Relaxed structures: TaNbO5

One point defect at a time was put into TaNbO5: Nb vacancy; Ta-on-Nb antisite; Ta vacancy. The perfect cell has 28 atoms. Its lattice was held, and the atoms relaxed.

TaNbO5 (Pmc21), relaxed in PBEsol (Quantum ESPRESSO):
{"group": "Pmc2_1", "cell": {"a": 3.548, "b": 12.014, "c": 5.648}, "sites": [["Nb", "2b", 0.5, 0.1093, 0.3437], ["O", "2a", 0, 0.135, 0.2261], ["O", "2a", 0, 0.3631, 0.7742], ["O", "2b", 0.5, 0.0184, 0.5963], ["O", "2b", 0.5, 0.2506, 0.4989], ["O", "2b", 0.5, 0.4832, 0.4019], ["Ta", "2b", 0.5, 0.3915, 0.6589]]}

A neutral Ta-on-Nb antisite in TaNbO5 (Pmc21), 28-atom cell, relaxed in PBEsol (Quantum ESPRESSO):
28
Lattice="-3.5479 0 -5.6475 3.5479 0 -5.6475 0 -12.0144 0" pbc="T T T"
O 0 -7.651 -10.018
O -0.007 -1.624 -9.754
O 1.774 -9.003 -8.455
O -1.774 -6.212 -7.913
O 1.774 -6.21 -7.914
Nb -1.774 -10.7 -7.593
Ta 1.774 -10.709 -7.578
O -0.002 -4.363 -7.194
O -0.005 -10.388 -6.921
Ta -1.774 -4.703 -6.537
Ta 1.774 -4.705 -6.547
O -1.774 -0.234 -6.202
O 1.774 -0.209 -6.199
O 1.774 -3.001 -5.657
O -1.774 -3.017 -5.625
O -1.774 -5.81 -5.089
O 1.774 -5.796 -5.089
Nb -1.774 -1.307 -4.763
Nb 1.774 -1.314 -4.771
O 0 -7.651 -4.371
O 0.007 -1.624 -4.106
Ta -1.774 -7.316 -3.716
Ta 1.774 -7.308 -3.72
O -1.774 -11.799 -3.382
O 1.774 -11.79 -3.374
O 1.774 -9.005 -2.824
O 0.002 -4.363 -1.546
O 0.005 -10.388 -1.274

A neutral Ta vacancy in TaNbO5 (Pmc21), 28-atom cell, spin-polarized, relaxed in PBEsol (Quantum ESPRESSO):
27
Lattice="-3.5479 0 -5.6475 3.5479 0 -5.6475 0 -12.0144 0" pbc="T T T"
O -0.124 -8.153 -9.844
O 0.017 -1.612 -9.726
O -1.774 -8.981 -8.372
O 1.774 -8.891 -8.295
O 1.774 -5.984 -8.08
O -1.774 -6.058 -8.048
Nb 1.774 -10.602 -7.628
Nb -1.774 -10.749 -7.521
O 0.095 -4.307 -7.251
O -0.007 -10.342 -6.939
Ta -1.774 -4.644 -6.657
Ta 1.774 -4.669 -6.472
O -1.774 -0.162 -6.169
O 1.774 -0.237 -6.167
O -1.774 -2.875 -5.801
O 1.774 -3.085 -5.424
O 1.774 -6.096 -5.281
O -1.774 -5.643 -5.229
Nb -1.774 -1.297 -4.75
Nb 1.774 -1.278 -4.719
O 0.124 -8.153 -4.197
O -0.017 -1.612 -4.079
Ta 1.774 -7.313 -3.755
O -1.774 -11.71 -3.419
O 1.774 -11.791 -3.344
O -0.095 -4.307 -1.603
O 0.007 -10.342 -1.291
